Relaxed structures: Zn

Biaxial strain was applied to pure Zn in the (0001) plane. Positive strain is tensile. The atoms and the rest of the lattice relaxed, so that the only stress is the imposed one.

Zn (P63/mmc), relaxed in PBEsol+D3(BJ) (VASP):
{"group": "P6_3/mmc", "cell": {"a": 2.606, "c": 4.55}, "sites": [["Zn", "2c", "1/3", "2/3", 0.25]]}

Zn (P63/mmc), -2.4% biaxial strain in the (0001) plane, relaxed in PBEsol (our DFT code):
{"group": "P6_3/mmc", "cell": {"a": 2.571, "c": 5.052}, "sites": [["Zn", "2c", "1/3", "2/3", 0.25]]}

Zn (P63/mmc), -2.4% biaxial strain in the (0001) plane, relaxed in PBEsol+D3(BJ) (VASP):
{"group": "P6_3/mmc", "cell": {"a": 2.544, "c": 4.632}, "sites": [["Zn", "2c", "1/3", "2/3", 0.25]]}

Zn (P63/mmc), -2.4% biaxial strain in the (0001) plane, relaxed in r2SCAN (our DFT code):
{"group": "P6_3/mmc", "cell": {"a": 2.581, "c": 5.157}, "sites": [["Zn", "2c", "1/3", "2/3", 0.25]]}

Zn (P63/mmc), -1.2% biaxial strain in the (0001) plane, relaxed in PBEsol (our DFT code):
{"group": "P6_3/mmc", "cell": {"a": 2.602, "c": 4.699}, "sites": [["Zn", "2c", "1/3", "2/3", 0.25]]}

Zn (P63/mmc), -1.2% biaxial strain in the (0001) plane, relaxed in PBEsol+D3(BJ) (VASP):
{"group": "P6_3/mmc", "cell": {"a": 2.575, "c": 4.594}, "sites": [["Zn", "2c", "1/3", "2/3", 0.25]]}

Zn (P63/mmc), -1.2% biaxial strain in the (0001) plane, relaxed in r2SCAN (our DFT code):
{"group": "P6_3/mmc", "cell": {"a": 2.612, "c": 4.73}, "sites": [["Zn", "2c", "1/3", "2/3", 0.25]]}

Zn (P63/mmc), +1.2% biaxial strain in the (0001) plane, relaxed in PBEsol (our DFT code):
{"group": "P6_3/mmc", "cell": {"a": 2.665, "c": 4.6}, "sites": [["Zn", "2c", "1/3", "2/3", 0.25]]}

Zn (P63/mmc), +1.2% biaxial strain in the (0001) plane, relaxed in PBEsol+D3(BJ) (VASP):
{"group": "P6_3/mmc", "cell": {"a": 2.637, "c": 4.486}, "sites": [["Zn", "2c", "1/3", "2/3", 0.25]]}

Zn (P63/mmc), +1.2% biaxial strain in the (0001) plane, relaxed in r2SCAN (our DFT code):
{"group": "P6_3/mmc", "cell": {"a": 2.676, "c": 4.623}, "sites": [["Zn", "2c", "1/3", "2/3", 0.25]]}

Zn (P63/mmc), +2.4% biaxial strain in the (0001) plane, relaxed in PBEsol (our DFT code):
{"group": "P6_3/mmc", "cell": {"a": 2.697, "c": 4.531}, "sites": [["Zn", "2c", "1/3", "2/3", 0.25]]}

Zn (P63/mmc), +2.4% biaxial strain in the (0001) plane, relaxed in PBEsol+D3(BJ) (VASP):
{"group": "P6_3/mmc", "cell": {"a": 2.669, "c": 4.411}, "sites": [["Zn", "2c", "1/3", "2/3", 0.25]]}

Zn (P63/mmc), +2.4% biaxial strain in the (0001) plane, relaxed in r2SCAN (our DFT code):
{"group": "P6_3/mmc", "cell": {"a": 2.707, "c": 4.549}, "sites": [["Zn", "2c", "1/3", "2/3", 0.25]]}

Zn (P63/mmc), +2.4% biaxial strain in the (0001) plane, other dimensions held, relaxed in PBEsol (our DFT code):
{"group": "P6_3/mmc", "cell": {"a": 2.697, "c": 4.668}, "sites": [["Zn", "2c", "1/3", "2/3", 0.25]]}

Zn (P63/mmc), +2.4% biaxial strain in the (0001) plane, other dimensions held, relaxed in PBEsol+D3(BJ) (VASP):
{"group": "P6_3/mmc", "cell": {"a": 2.669, "c": 4.551}, "sites": [["Zn", "2c", "1/3", "2/3", 0.25]]}

Zn (P63/mmc), +2.4% biaxial strain in the (0001) plane, other dimensions held, relaxed in r2SCAN (our DFT code):
{"group": "P6_3/mmc", "cell": {"a": 2.707, "c": 4.696}, "sites": [["Zn", "2c", "1/3", "2/3", 0.25]]}
